Relaxed structures: Fe3Al

In Fe3Al at 5 GPa, every Al atom was replaced by Zn or Ga. Each began in the structure of Fe3Al, and the atoms and the lattice relaxed at 5 GPa within its symmetry.

Fe3Al (Fm-3m), at 5 GPa, spin-polarized, relaxed in PBEsol (GPAW):
{"group": "Fm-3m", "cell": {"a": 5.638}, "sites": [["Al", "4a", 0, 0, 0], ["Fe", "4b", 0, 0, 0.5], ["Fe", "8c", 0.25, 0.25, 0.25]]}

Fe3Zn (Fm-3m), at 5 GPa, spin-polarized, relaxed in PBEsol (GPAW):
{"group": "Fm-3m", "cell": {"a": 5.657}, "sites": [["Fe", "4b", 0, 0, 0.5], ["Fe", "8c", 0.25, 0.25, 0.25], ["Zn", "4a", 0, 0, 0]]}

Fe3Ga (Fm-3m), at 5 GPa, spin-polarized, relaxed in PBEsol (GPAW):
{"group": "Fm-3m", "cell": {"a": 5.654}, "sites": [["Fe", "4b", 0, 0, 0.5], ["Fe", "8c", 0.25, 0.25, 0.25], ["Ga", "4a", 0, 0, 0]]}
